Trigonal Si8C7Ge from first principles

The starting structure is that of SiC (P6_3mc), with 1/8 of the C replaced by Ge in one ordered arrangement.

rev-vdW-DF2: plane-wave DFT (VASP), gave the structure

Computing times, on virtual CPUs of a shared server
Method | k-points | One run
rev-vdW-DF2 (VASP) | 13×13×2 | 3.3 min on 8 CPUs
r2SCAN (VASP) | 13×13×2 | 49 min on 1 CPU
One run is the wall time to compute the 16-atom cell from scratch, at fixed geometry with those k-points, plus any analysis of its bands, orbitals and charges, which differs between methods.

A machine-learned potential finds that this structure, once disturbed, distorts and gains at least 42 meV per atom. The density of states is a broadened average over interpolated bands, and can be 20% or more from the value at the Fermi level itself. The formation energy's elemental references include diamond-cubic C.

The crystal is trigonal, P3m1 (No. 156), with a = 3.071 Å, c = 23.481 Å. Its sites are C 1c (2/3, 1/3, 0.1675), 1c (2/3, 1/3, 0.8445), 1a (0, 0, 0.6288), 1b (1/3, 2/3, 0.9521), 1a (0, 0, 0.0598), 1b (1/3, 2/3, 0.7364), 1c (2/3, 1/3, 0.5211); Si 1b (1/3, 2/3, 0.8716), 1b (1/3, 2/3, 0.6559), 1a (0, 0, 0.9792), 1c (2/3, 1/3, 0.7637), 1c (2/3, 1/3, 0.4401), 1b (1/3, 2/3, 0.1948), 1a (0, 0, 0.5482), 1c (2/3, 1/3, 0.0869); Ge 1b (1/3, 2/3, 0.3016).

Property | rev-vdW-DF2
Formation energy (eV/atom) | −0.126
Volume per atom (Å³) | 11.99
Density of states within 0.4 eV of E_F (states/eV per atom) | 0.12

It has no band gap in rev-vdW-DF2, and the states at the Fermi level are mainly Ge p and Si p.